Relaxed structures: MgHgZn2S4

In MgHgZn2S4, every Mg atom was replaced by Be, Ca or Cd. Each began in the structure of MgHgZn2S4, and the atoms and the lattice relaxed within its symmetry.

MgHgZn2S4 (P3m1), relaxed in PBE (VASP):
{"group": "P3m1", "cell": {"a": 3.976, "c": 13.147}, "sites": [["Hg", "1a", 0, 0, 0.5104], ["Mg", "1b", "1/3", "2/3", 0.2387], ["S", "1a", 0, 0, 0.1748], ["S", "1a", 0, 0, 0.7046], ["S", "1b", "1/3", "2/3", 0.4255], ["S", "1c", "2/3", "1/3", 0.9398], ["Zn", "1a", 0, 0, 0.996], ["Zn", "1c", "2/3", "1/3", 0.7602]]}

CdHgZn2S4 (P3m1), held on the lattice of MgHgZn2S4, relaxed in PBE (VASP):
{"group": "P3m1", "cell": {"a": 3.976, "c": 13.147}, "sites": [["Cd", "1b", "1/3", "2/3", 0.2418], ["Hg", "1a", 0, 0, 0.5147], ["S", "1a", 0, 0, 0.1664], ["S", "1a", 0, 0, 0.7069], ["S", "1b", "1/3", "2/3", 0.433], ["S", "1c", "2/3", "1/3", 0.9375], ["Zn", "1a", 0, 0, 0.9899], ["Zn", "1c", "2/3", "1/3", 0.7598]]}
